Relaxed structures: SrSnO3

Hydrostatic pressure was applied to SrSnO3. The atoms and the lattice relaxed at each pressure.

SrSnO3 (Imma), relaxed in WC (SIESTA):
{"group": "Imma", "cell": {"a": 5.735, "b": 8.103, "c": 5.821}, "sites": [["O", "4e", 0, 0.25, 0.0862], ["O", "8g", 0.25, 0.0497, 0.75], ["Sn", "4a", 0, 0, 0], ["Sr", "4e", 0, 0.25, 0.5105]]}

SrSnO3 (Imma), at 2.5 GPa, relaxed in HSE06 (VASP):
{"group": "Imma", "cell": {"a": 5.687, "b": 8.007, "c": 5.733}, "sites": [["O", "4e", 0, 0.25, 0.074], ["O", "8g", 0.25, 0.0405, 0.75], ["Sn", "4a", 0, 0, 0], ["Sr", "4e", 0, 0.25, 0.5075]]}

SrSnO3 (Imma), at 2.5 GPa, relaxed in PBEsol (VASP):
{"group": "Imma", "cell": {"a": 5.685, "b": 8.008, "c": 5.749}, "sites": [["O", "4e", 0, 0.25, 0.0804], ["O", "8g", 0.25, 0.0449, 0.75], ["Sn", "4a", 0, 0, 0], ["Sr", "4e", 0, 0.25, 0.5089]]}

SrSnO3 (Imma), at 2.5 GPa, relaxed in WC (SIESTA):
{"group": "Imma", "cell": {"a": 5.701, "b": 8.056, "c": 5.796}, "sites": [["O", "4e", 0, 0.25, 0.0865], ["O", "8g", 0.25, 0.0497, 0.75], ["Sn", "4a", 0, 0, 0], ["Sr", "4e", 0, 0.25, 0.5099]]}

SrSnO3 (Imma), at 5 GPa, relaxed in HSE06 (VASP):
{"group": "Imma", "cell": {"a": 5.659, "b": 7.966, "c": 5.712}, "sites": [["O", "4e", 0, 0.25, 0.0748], ["O", "8g", 0.25, 0.0408, 0.75], ["Sn", "4a", 0, 0, 0], ["Sr", "4e", 0, 0.25, 0.5072]]}

SrSnO3 (Imma), at 5 GPa, relaxed in PBEsol (VASP):
{"group": "Imma", "cell": {"a": 5.653, "b": 7.965, "c": 5.727}, "sites": [["O", "4e", 0, 0.25, 0.081], ["O", "8g", 0.25, 0.0451, 0.75], ["Sn", "4a", 0, 0, 0], ["Sr", "4e", 0, 0.25, 0.5086]]}

SrSnO3 (Imma), at 5 GPa, relaxed in r2SCAN (VASP):
{"group": "Imma", "cell": {"a": 5.667, "b": 7.981, "c": 5.729}, "sites": [["O", "4e", 0, 0.25, 0.0746], ["O", "8g", 0.25, 0.0407, 0.75], ["Sn", "4a", 0, 0, 0], ["Sr", "4e", 0, 0.25, 0.5068]]}

SrSnO3 (Imma), at 5 GPa, relaxed in WC (SIESTA):
{"group": "Imma", "cell": {"a": 5.669, "b": 8.009, "c": 5.775}, "sites": [["O", "4e", 0, 0.25, 0.087], ["O", "8g", 0.25, 0.0498, 0.75], ["Sn", "4a", 0, 0, 0], ["Sr", "4e", 0, 0.25, 0.5094]]}

SrSnO3 (Imma), at 7.5 GPa, relaxed in HSE06 (VASP):
{"group": "Imma", "cell": {"a": 5.632, "b": 7.928, "c": 5.692}, "sites": [["O", "4e", 0, 0.25, 0.0756], ["O", "8g", 0.25, 0.0412, 0.75], ["Sn", "4a", 0, 0, 0], ["Sr", "4e", 0, 0.25, 0.507]]}

SrSnO3 (Imma), at 7.5 GPa, relaxed in PBEsol (VASP):
{"group": "Imma", "cell": {"a": 5.624, "b": 7.924, "c": 5.706}, "sites": [["O", "4e", 0, 0.25, 0.0816], ["O", "8g", 0.25, 0.0453, 0.75], ["Sn", "4a", 0, 0, 0], ["Sr", "4e", 0, 0.25, 0.5082]]}

SrSnO3 (Imma), at 7.5 GPa, relaxed in r2SCAN (VASP):
{"group": "Imma", "cell": {"a": 5.64, "b": 7.942, "c": 5.709}, "sites": [["O", "4e", 0, 0.25, 0.0753], ["O", "8g", 0.25, 0.0411, 0.75], ["Sn", "4a", 0, 0, 0], ["Sr", "4e", 0, 0.25, 0.5065]]}

SrSnO3 (Imma), at 7.5 GPa, relaxed in WC (SIESTA):
{"group": "Imma", "cell": {"a": 5.639, "b": 7.965, "c": 5.756}, "sites": [["O", "4e", 0, 0.25, 0.0875], ["O", "8g", 0.25, 0.0499, 0.75], ["Sn", "4a", 0, 0, 0], ["Sr", "4e", 0, 0.25, 0.509]]}

SrSnO3 (Imma), at 10 GPa, relaxed in HSE06 (VASP):
{"group": "Imma", "cell": {"a": 5.606, "b": 7.892, "c": 5.673}, "sites": [["O", "4e", 0, 0.25, 0.0763], ["O", "8g", 0.25, 0.0416, 0.75], ["Sn", "4a", 0, 0, 0], ["Sr", "4e", 0, 0.25, 0.5068]]}

SrSnO3 (Imma), at 10 GPa, relaxed in PBEsol (VASP):
{"group": "Imma", "cell": {"a": 5.597, "b": 7.885, "c": 5.688}, "sites": [["O", "4e", 0, 0.25, 0.0823], ["O", "8g", 0.25, 0.0456, 0.75], ["Sn", "4a", 0, 0, 0], ["Sr", "4e", 0, 0.25, 0.5079]]}

SrSnO3 (Imma), at 10 GPa, relaxed in r2SCAN (VASP):
{"group": "Imma", "cell": {"a": 5.614, "b": 7.906, "c": 5.69}, "sites": [["O", "4e", 0, 0.25, 0.0761], ["O", "8g", 0.25, 0.0414, 0.75], ["Sn", "4a", 0, 0, 0], ["Sr", "4e", 0, 0.25, 0.5064]]}

SrSnO3 (Imma), at 10 GPa, relaxed in WC (SIESTA):
{"group": "Imma", "cell": {"a": 5.611, "b": 7.927, "c": 5.737}, "sites": [["O", "4e", 0, 0.25, 0.088], ["O", "8g", 0.25, 0.05, 0.75], ["Sn", "4a", 0, 0, 0], ["Sr", "4e", 0, 0.25, 0.5085]]}
